Relaxed structures: RuPtAl2

In RuPtAl2, one Pt atom in 8 was replaced by Ni, Pd or Au. All runs used one cell of 32 atoms, in which the atoms and the lattice relaxed.

RuPtAl2 (P4/mmm), relaxed in r2SCAN+rVV10:
{"group": "P4/mmm", "cell": {"a": 4.171, "c": 3.106}, "sites": [["Al", "2e", 0, 0.5, 0.5], ["Pt", "1c", 0.5, 0.5, 0], ["Ru", "1a", 0, 0, 0]]}

RuPtAl2 (P4/mmm), relaxed in HSE06:
{"group": "P4/mmm", "cell": {"a": 4.169, "c": 3.105}, "sites": [["Al", "2e", 0, 0.5, 0.5], ["Pt", "1c", 0.5, 0.5, 0], ["Ru", "1a", 0, 0, 0]]}

Ni substituting for Pt in RuPtAl2 (P4/mmm), 1 in 8, relaxed in r2SCAN:
{"group": "I4/mmm", "cell": {"a": 8.343, "c": 12.381}, "sites": [["Al", "16n", 0, 0.2454, 0.1227], ["Al", "16n", 0, 0.2509, 0.3747], ["Ni", "2a", 0, 0, 0], ["Pt", "2b", 0, 0, 0.5], ["Pt", "4c", 0, 0.5, 0], ["Pt", "4d", 0, 0.5, 0.25], ["Pt", "4e", 0, 0, 0.2497], ["Ru", "8f", 0.25, 0.25, 0.25], ["Ru", "8h", 0.2487, 0.2487, 0]]}

Ni substituting for Pt in RuPtAl2 (P4/mmm), 1 in 8, relaxed in PBEsol:
{"group": "I4/mmm", "cell": {"a": 8.325, "c": 12.369}, "sites": [["Al", "16n", 0, 0.2452, 0.3773], ["Al", "16n", 0, 0.251, 0.1252], ["Ni", "2b", 0, 0, 0.5], ["Pt", "2a", 0, 0, 0], ["Pt", "4c", 0, 0.5, 0], ["Pt", "4d", 0, 0.5, 0.25], ["Pt", "4e", 0, 0, 0.2499], ["Ru", "8f", 0.25, 0.25, 0.25], ["Ru", "8h", 0.2489, 0.2489, 0.5]]}

Ni substituting for Pt in RuPtAl2 (P4/mmm), 1 in 8, relaxed in r2SCAN+rVV10:
{"group": "I4/mmm", "cell": {"a": 8.325, "c": 12.351}, "sites": [["Al", "16n", 0, 0.2454, 0.3773], ["Al", "16n", 0, 0.251, 0.1252], ["Ni", "2b", 0, 0, 0.5], ["Pt", "2a", 0, 0, 0], ["Pt", "4c", 0, 0.5, 0], ["Pt", "4d", 0, 0.5, 0.25], ["Pt", "4e", 0, 0, 0.2502], ["Ru", "8f", 0.25, 0.25, 0.25], ["Ru", "8h", 0.2487, 0.2487, 0.5]]}

Ni substituting for Pt in RuPtAl2 (P4/mmm), 1 in 8, relaxed in HSE06:
{"group": "I4/mmm", "cell": {"a": 8.32, "c": 12.352}, "sites": [["Al", "16n", 0, 0.2456, 0.1229], ["Al", "16n", 0, 0.2512, 0.3748], ["Ni", "2a", 0, 0, 0], ["Pt", "2b", 0, 0, 0.5], ["Pt", "4c", 0, 0.5, 0], ["Pt", "4d", 0, 0.5, 0.25], ["Pt", "4e", 0, 0, 0.2504], ["Ru", "8f", 0.25, 0.25, 0.25], ["Ru", "8h", 0.2486, 0.2486, 0]]}

Pd substituting for Pt in RuPtAl2 (P4/mmm), 1 in 8, relaxed in r2SCAN:
{"group": "I4/mmm", "cell": {"a": 8.365, "c": 12.432}, "sites": [["Al", "16n", 0, 0.25, 0.125], ["Al", "16n", 0, 0.2501, 0.3753], ["Pd", "2b", 0, 0, 0.5], ["Pt", "2a", 0, 0, 0], ["Pt", "4c", 0, 0.5, 0], ["Pt", "4d", 0, 0.5, 0.25], ["Pt", "4e", 0, 0, 0.2507], ["Ru", "8f", 0.25, 0.25, 0.25], ["Ru", "8h", 0.2499, 0.2499, 0.5]]}

Pd substituting for Pt in RuPtAl2 (P4/mmm), 1 in 8, relaxed in PBEsol:
{"group": "I4/mmm", "cell": {"a": 8.347, "c": 12.416}, "sites": [["Al", "16n", 0, 0.2499, 0.3753], ["Al", "16n", 0, 0.2501, 0.125], ["Pd", "2b", 0, 0, 0.5], ["Pt", "2a", 0, 0, 0], ["Pt", "4c", 0, 0.5, 0], ["Pt", "4d", 0, 0.5, 0.25], ["Pt", "4e", 0, 0, 0.2505], ["Ru", "8f", 0.25, 0.25, 0.25], ["Ru", "8h", 0.25, 0.25, 0.5]]}

Pd substituting for Pt in RuPtAl2 (P4/mmm), 1 in 8, relaxed in r2SCAN+rVV10:
{"group": "I4/mmm", "cell": {"a": 8.347, "c": 12.402}, "sites": [["Al", "16n", 0, 0.25, 0.125], ["Al", "16n", 0, 0.2501, 0.3753], ["Pd", "2b", 0, 0, 0.5], ["Pt", "2a", 0, 0, 0], ["Pt", "4c", 0, 0.5, 0], ["Pt", "4d", 0, 0.5, 0.25], ["Pt", "4e", 0, 0, 0.2506], ["Ru", "8f", 0.25, 0.25, 0.25], ["Ru", "8h", 0.2499, 0.2499, 0.5]]}

Pd substituting for Pt in RuPtAl2 (P4/mmm), 1 in 8, relaxed in HSE06:
{"group": "I4/mmm", "cell": {"a": 8.343, "c": 12.4}, "sites": [["Al", "16n", 0, 0.2501, 0.3752], ["Al", "16n", 0, 0.2502, 0.125], ["Pd", "2b", 0, 0, 0.5], ["Pt", "2a", 0, 0, 0], ["Pt", "4c", 0, 0.5, 0], ["Pt", "4d", 0, 0.5, 0.25], ["Pt", "4e", 0, 0, 0.2503], ["Ru", "8f", 0.25, 0.25, 0.25], ["Ru", "8h", 0.25, 0.25, 0.5]]}

Au substituting for Pt in RuPtAl2 (P4/mmm), 1 in 8, relaxed in r2SCAN:
{"group": "I4/mmm", "cell": {"a": 8.358, "c": 12.54}, "sites": [["Al", "16n", 0, 0.2501, 0.1241], ["Al", "16n", 0, 0.253, 0.3722], ["Au", "2b", 0, 0, 0.5], ["Pt", "2a", 0, 0, 0], ["Pt", "4c", 0, 0.5, 0], ["Pt", "4d", 0, 0.5, 0.25], ["Pt", "4e", 0, 0, 0.2476], ["Ru", "8f", 0.25, 0.25, 0.25], ["Ru", "8h", 0.2481, 0.2481, 0.5]]}

Au substituting for Pt in RuPtAl2 (P4/mmm), 1 in 8, relaxed in PBEsol:
{"group": "I4/mmm", "cell": {"a": 8.338, "c": 12.528}, "sites": [["Al", "16n", 0, 0.2501, 0.1241], ["Al", "16n", 0, 0.2528, 0.3723], ["Au", "2b", 0, 0, 0.5], ["Pt", "2a", 0, 0, 0], ["Pt", "4c", 0, 0.5, 0], ["Pt", "4d", 0, 0.5, 0.25], ["Pt", "4e", 0, 0, 0.2477], ["Ru", "8f", 0.25, 0.25, 0.25], ["Ru", "8h", 0.2481, 0.2481, 0.5]]}

Au substituting for Pt in RuPtAl2 (P4/mmm), 1 in 8, relaxed in r2SCAN+rVV10:
{"group": "I4/mmm", "cell": {"a": 8.339, "c": 12.51}, "sites": [["Al", "16n", 0, 0.2501, 0.1241], ["Al", "16n", 0, 0.2529, 0.3722], ["Au", "2b", 0, 0, 0.5], ["Pt", "2a", 0, 0, 0], ["Pt", "4c", 0, 0.5, 0], ["Pt", "4d", 0, 0.5, 0.25], ["Pt", "4e", 0, 0, 0.2476], ["Ru", "8f", 0.25, 0.25, 0.25], ["Ru", "8h", 0.2481, 0.2481, 0.5]]}

Au substituting for Pt in RuPtAl2 (P4/mmm), 1 in 8, relaxed in HSE06:
{"group": "I4/mmm", "cell": {"a": 8.335, "c": 12.509}, "sites": [["Al", "16n", 0, 0.2501, 0.124], ["Al", "16n", 0, 0.253, 0.372], ["Au", "2b", 0, 0, 0.5], ["Pt", "2a", 0, 0, 0], ["Pt", "4c", 0, 0.5, 0], ["Pt", "4d", 0, 0.5, 0.25], ["Pt", "4e", 0, 0, 0.2471], ["Ru", "8f", 0.25, 0.25, 0.25], ["Ru", "8h", 0.248, 0.248, 0.5]]}
